Relaxed structures: SnS2

In strained SnS2, one Sn atom in 18 was replaced by Al or Sb. All runs used one cell of 54 atoms, in which the atoms and the lattice normal to the strained plane relaxed.

SnS2 (P-3m1), under -1.6% of biaxial strain in the (0001) plane, relaxed in PBE+D3(BJ):
{"group": "P-3m1", "cell": {"a": 3.609, "c": 5.887}, "sites": [["S", "2d", "1/3", "2/3", 0.7454], ["Sn", "1a", 0, 0, 0]]}

Al substituting for Sn in SnS2 (P-3m1), under -1.6% of biaxial strain in the (0001) plane, 1 in 18, relaxed in PBE+D3(BJ):
{"group": "R-3m", "cell": {"a": 10.826, "c": 34.93}, "sites": [["Al", "3a", 0, 0, 0], ["S", "18h", 0.1056, 0.2112, 0.9587], ["S", "18h", 0.1099, 0.5549, 0.9574], ["S", "18h", 0.1107, 0.2214, 0.6237], ["S", "18h", 0.1108, 0.5554, 0.457], ["S", "18h", 0.111, 0.222, 0.1238], ["S", "18h", 0.1111, 0.5556, 0.1238], ["Sn", "3b", 0, 0, 0.5], ["Sn", "6c", 0, 0, 0.1669], ["Sn", "6c", 0, 0, 0.3327], ["Sn", "18f", 0, 0.3294, 0], ["Sn", "18g", 0, 0.3335, 0.5]]}

Sb substituting for Sn in SnS2 (P-3m1), under -1.6% of biaxial strain in the (0001) plane, 1 in 18, relaxed in PBE+D3(BJ):
{"group": "R-3m", "cell": {"a": 10.826, "c": 35.3}, "sites": [["S", "18h", 0.1074, 0.5537, 0.6236], ["S", "18h", 0.1108, 0.5554, 0.7908], ["S", "18h", 0.111, 0.2221, 0.7909], ["S", "18h", 0.1111, 0.5555, 0.2909], ["S", "18h", 0.1111, 0.5555, 0.9574], ["S", "18h", 0.1111, 0.5556, 0.1242], ["Sb", "3a", 0, 0, 0], ["Sn", "3b", 0, 0, 0.5], ["Sn", "6c", 0, 0, 0.1665], ["Sn", "6c", 0, 0, 0.3332], ["Sn", "18f", 0, 0.334, 0], ["Sn", "18g", 0, 0.3333, 0.5]]}
